Orthorhombic Cs2CaSn from first principles

This crystal was built from Rb2CdSn (Cmcm) by replacing Cd by Ca, then replacing Rb by Cs.

VASP relaxed the cell in r2SCAN, with PBE PAW potentials (Ca_sv, Sn_d, Cs_sv), a 450 eV cutoff, Gaussian smearing of 0.1 eV. A copy was also relaxed with PBEsol (GPAW) and the machine-learned potential PET-MAD-S 1.6.

Computing times, on virtual CPUs of a shared Intel Xeon server
Method | k-points | One run
r2SCAN (VASP) | 6×6×6 | not given
r2SCAN (GPAW) | 6×6×6 | 11 min on 8 CPUs
PBEsol (GPAW) | 6×6×6 | 4.8 min on 6 CPUs
HSE06 (VASP) | 3×3×3 | not given
PET-MAD-S 1.6 | n/a | under 1 s on 1 CPU
One run is the wall time to compute the 8-atom cell from scratch, at fixed geometry with those k-points, plus any analysis of its bands, orbitals and charges, which differs between methods.

The density of states is a broadened average over interpolated bands, and can be 20% or more from the value at the Fermi level itself. A review of the runs doubts the density of states, as the average over energy may be far from the value at the Fermi level itself, and can even change the other way. A review of the runs doubts the density of states, as the average over energy may be centred away from the program's own Fermi level.

data_Cs2CaSn
_symmetry_space_group_name_H-M 'Cmcm'
_symmetry_Int_Tables_number 63
_cell_length_a 12.399
_cell_length_b 9.687
_cell_length_c 7.653
_cell_angle_alpha 90
_cell_angle_beta 90
_cell_angle_gamma 90
loop_
_atom_site_label
_atom_site_fract_x
_atom_site_fract_y
_atom_site_fract_z
Cs1 0.1662 0.3778 0.25
Ca1 0 0 0
Sn1 0 0.7487 0.25

At 0 K, PET-MAD-S 1.6 finds no imaginary vibration in a supercell of 64 atoms.

Method | Formation energy (eV/atom) | Volume per atom (Å³) | Bulk modulus (GPa) | Density of states at E_F (states/eV per atom)
r2SCAN | −0.190 | 57.46 | n/a | 0.78
PBEsol | −0.119 | 53.80 | n/a | 0.79
PET-MAD-S 1.6 | −0.186 | 55.70 | 9 | n/a

It has no band gap in r2SCAN, and the states at the Fermi level are mainly Sn p.